RbLi2AsBr6 (R-3)

This crystal was modelled from KLi2AsBr6 (R-3) by replacing K by Rb.

Structure relaxed by r2SCAN in our DFT code. Also run on that structure: the hybrid HSE06 (our DFT code). Relaxed separately: PBEsol (our DFT code).

Computing times, on virtual CPUs of a shared AMD EPYC server
Method | k-points | One run
r2SCAN (our DFT code) | 5×5×5 | 63 s on 1 CPU
PBEsol (our DFT code) | 5×5×5 | 38 s on 1 CPU
r2SCAN+SOC (our DFT code) | 5×5×5 | 48 s on 2 CPUs
r2SCAN0 (VASP) | 3×3×3 | not given
HSE06 (our DFT code) | 3×3×3 | 50 s on 1 CPU
One run is the wall time to compute the 10-atom cell from scratch, at fixed geometry with those k-points, plus any analysis of its bands, orbitals and charges, which differs between methods.

The formation energy's elemental references include the Br2 molecule.

The crystal is trigonal (R-3). Its primitive cell in extended XYZ format, in Å:
10
Lattice="-6.7712 0 0 3.3856 -5.864 0 3.3856 1.9547 8.2131" pbc="T T T"
Li 0 -3.909 4.049
Li 0 0 4.164
Rb 0 0 0
As 3.386 -1.955 4.107
Br -1.193 -1.939 5.618
Br 1.193 -1.97 2.595
Br 2.303 -3.862 5.618
Br -2.303 -0.048 2.595
Br 2.276 -0.063 5.618
Br -2.276 -3.846 2.595

Rb has 6 Br at 3.47 Å; Li has 6 Br at 2.70 to 2.79 Å; As has 6 Br at 2.66 Å.

Band gap (eV): r2SCAN gives 3.42, HSE06 gives 3.93, PBEsol gives 3.10
Formation energy (eV/atom): r2SCAN gives −1.392, PBEsol gives −1.294
Volume per atom (Å³): r2SCAN gives 32.61, PBEsol gives 31.48
Mean static permittivity: r2SCAN gives 11.3, PBEsol gives 10.0
Bulk modulus (GPa): PBEsol gives 13
Harmonic-mean electron mass (m_e): r2SCAN gives 0.996, PBEsol gives 0.758

In r2SCAN the gap is indirect; the valence edge is mainly Br p; the conduction edge is mainly As p and Br p. r2SCAN+SOC in our DFT code disagrees on the harmonic-mean electron mass, giving 1.264 m_e.

At 0 K, r2SCAN finds no imaginary vibration at the zone centre.